V4Co5Bi5 (I-4)

This crystal was built from V4Co5Sb5 (I-4) by replacing Sb by Bi.

The geometry is from r2SCAN (VASP, 500 eV cutoff) under symmetry constraints. Single-point runs followed with the hybrid HSE06 (VASP). Values from PBEsol (GPAW) follow a separate relaxation.

Computing times, on virtual CPUs of a shared AMD EPYC server
Method | k-points | One run
r2SCAN (VASP) | 5×5×5 | not given
r2SCAN (GPAW) | 5×5×5 | 28 min on 8 CPUs
PBEsol (GPAW) | 5×5×5 | 5.3 min on 8 CPUs
LAK (VASP) | 5×5×5 | not given
OFR2 (VASP) | 5×5×5 | not given
HSE06 (VASP) | 3×3×3 | not given
One run is the wall time to compute the 14-atom cell from scratch, at fixed geometry with those k-points, plus any analysis of its bands, orbitals and charges, which differs between methods.

The properties listed below are for a state with no moment on Co. Spin-orbit coupling is left out of the properties listed below, though the crystal holds Bi.

Property | r2SCAN | HSE06 | PBEsol
Band gap (eV) | 0.81 | 1.17 | 0.55
Formation energy (eV/atom) | 0.129 | n/a | 0.040
Volume per atom (Å³) | 17.98 | n/a | 17.68
Harmonic-mean electron mass (m_e) | 1.361 | n/a | 1.111
Harmonic-mean hole mass (m_e) | 1.64 | n/a | 1.73

In r2SCAN the gap is indirect; the valence edge is mainly Co d and V d; the conduction edge is mainly V d.

At 0 K, the machine-learned potential PET-OMat-S finds no imaginary vibration at the zone centre. In r2SCAN it is unstable against its elements.

The crystal is tetragonal (I-4). Its primitive cell in POSCAR format:
V4Co5Bi5
1.0
4.6228 2.9453 -4.6228
-4.6228 2.9453 4.6228
4.6228 -2.9453 4.6228
V Co Bi
4 5 5
Direct
0.8328 0.9368 0.2944
0.4616 0.1672 0.104
0.6424 0.5384 0.7056
0.0632 0.3576 0.896
0 0 0
0.639 0.2518 0.8246
0.1856 0.361 0.6128
0.4272 0.8144 0.1754
0.7482 0.5728 0.3872
0.75 0.25 0.5
0.3198 0.4554 0.3079
0.9881 0.6802 0.1356
0.1475 0.0119 0.6921
0.5446 0.8525 0.8644